Relaxed structures: Mg2GeO4

Biaxial strain was applied to Mg2GeO4 in the (0001) plane. Positive strain is tensile. Indices refer to the conventional cell of the ordered crystal (P-3m1). The atoms and the rest of the lattice relaxed, so that the only stress is the imposed one.

Mg2GeO4 (P-3m1), -1% biaxial strain in the (0001) plane, relaxed in PBE (VASP):
{"group": "P-3m1", "cell": {"a": 6.005, "c": 5.011}, "sites": [["Ge", "2d", "1/3", "2/3", 0.938], ["Mg", "1a", 0, 0, 0], ["Mg", "3f", 0, 0.5, 0.5], ["O", "2d", "1/3", "2/3", 0.288], ["O", "6i", 0.1807, 0.3615, 0.7683]]}

Mg2GeO4 (P-3m1), -0.5% biaxial strain in the (0001) plane, relaxed in PBE (VASP):
{"group": "P-3m1", "cell": {"a": 6.035, "c": 5.002}, "sites": [["Ge", "2d", "1/3", "2/3", 0.9377], ["Mg", "1a", 0, 0, 0], ["Mg", "3f", 0, 0.5, 0.5], ["O", "2d", "1/3", "2/3", 0.2884], ["O", "6i", 0.1812, 0.3625, 0.7683]]}

Mg2GeO4 (P-3m1), +0.5% biaxial strain in the (0001) plane, relaxed in PBE (VASP):
{"group": "P-3m1", "cell": {"a": 6.096, "c": 4.984}, "sites": [["Ge", "2d", "1/3", "2/3", 0.9369], ["Mg", "1a", 0, 0, 0], ["Mg", "3f", 0, 0.5, 0.5], ["O", "2d", "1/3", "2/3", 0.2891], ["O", "6i", 0.1822, 0.3644, 0.7684]]}

Mg2GeO4 (P-3m1), +1% biaxial strain in the (0001) plane, relaxed in PBE (VASP):
{"group": "P-3m1", "cell": {"a": 6.126, "c": 4.976}, "sites": [["Ge", "2d", "1/3", "2/3", 0.9366], ["Mg", "1a", 0, 0, 0], ["Mg", "3f", 0, 0.5, 0.5], ["O", "2d", "1/3", "2/3", 0.2894], ["O", "6i", 0.1827, 0.3653, 0.7684]]}

Mg2GeO4 (P-3m1), +1% biaxial strain in the (0001) plane, other dimensions held, relaxed in PBE (VASP):
{"group": "P-3m1", "cell": {"a": 6.126, "c": 4.993}, "sites": [["Ge", "2d", "1/3", "2/3", 0.9366], ["Mg", "1a", 0, 0, 0], ["Mg", "3f", 0, 0.5, 0.5], ["O", "2d", "1/3", "2/3", 0.2888], ["O", "6i", 0.1827, 0.3655, 0.7684]]}
